TiAsSe4 (P2/m)

TiAsSe4 was derived from TiAsS4 (P2/m) by replacing S by Se.

r2SCAN+D3(BJ): meta-GGA DFT (VASP), gave the structure
HSE06+D3(BJ): hybrid DFT (VASP), at the r2SCAN+D3(BJ) geometry
rev-vdW-DF2: plane-wave DFT (VASP), relaxed for itself

Computing times, on virtual CPUs of a shared Intel Xeon server
Method | k-points | One run
r2SCAN+D3(BJ) (VASP) | 7×12×7 | not given
rev-vdW-DF2 (VASP) | 7×12×7 | not given
HSE06+D3(BJ) (VASP) | 6×10×6 | not given
PBEsol+DMFT (w2dynamics) | 10×6×6 | 7.2 min on 8 CPUs
One run is the wall time to compute the 6-atom cell from scratch, at fixed geometry with those k-points, plus any analysis of its bands, orbitals and charges, which differs between methods. HSE06+D3(BJ) (VASP) takes its exact exchange from every second k-point along each axis. DMFT's k-points and times are for primitive cells, which can have fewer atoms, and one run covers its bands and all the iterations of its loop.

Optical values are for the mean permittivity over polarisations, from direct transitions, broadened by 0.1 eV or more, and lack excitons, local fields and phonons. They have a k-mesh of their own (12×20×12), which can leave them a few per cent off. Free electrons have Gaussian fillings of 0.2 eV here, and an assumed damping of 0.1 eV. In tests on known metals, the reflectance of orange or red light was typically 5 points off, but up to 30 in coloured ones such as copper and gold. In tests on known crystals, the index and extinction at 193 nm were typically 0.1 off, and at times 0.6. HSE06+D3(BJ) tends to make a metal's bands too wide and its moments too large, so a GGA is often nearer to measurement. The density of states is a broadened average over interpolated bands, and can be 20% or more from the value at the Fermi level itself. A review of the runs doubts the density of states from rev-vdW-DF2 (VASP), as the k-mesh, or the interpolation on it, may be too coarse.

The crystal is monoclinic (P2/m). Its primitive cell in extended XYZ format, in Å:
6
Lattice="6.4777 0 -0.0248 0 3.5034 0 -0.0747 0 6.0081" pbc="T T T"
Se 2.07 0 1.499
Se 4.333 0 4.484
Se 1.004 1.752 4.504
Se 5.399 1.752 1.479
Ti 0 0 0
As 3.239 1.752 -0.012

Property | r2SCAN+D3(BJ) | HSE06+D3(BJ) | rev-vdW-DF2
Formation energy (eV/atom) | −0.637 | n/a | −0.565
Volume per atom (Å³) | 22.72 | n/a | 22.63
Reflectance at 589 nm (%) | 36.0 | n/a | 38.3
Refractive index at 589 nm | 2.92 | n/a | 2.89
Extinction coefficient at 193 nm | 2.16 | n/a | 1.56
Density of states at E_F (states/eV per atom) | 0.42 | 0.31 | 0.46

It has no band gap in r2SCAN+D3(BJ), and the states at the Fermi level are mainly Se p. It has none in HSE06+D3(BJ) either. Dynamical mean-field theory (PBEsol+DMFT in w2dynamics; U = 3.7 eV and J = 0.57 eV on Ti d; a static U of 2 eV on As p and 3 eV on Se p) describes the paramagnet at 600 K. Such results depend on U and J, and some true Mott insulators stay metals. The paramagnet is a Fermi liquid. It has a mass enhancement of 1.0 and no large unscreened d moment.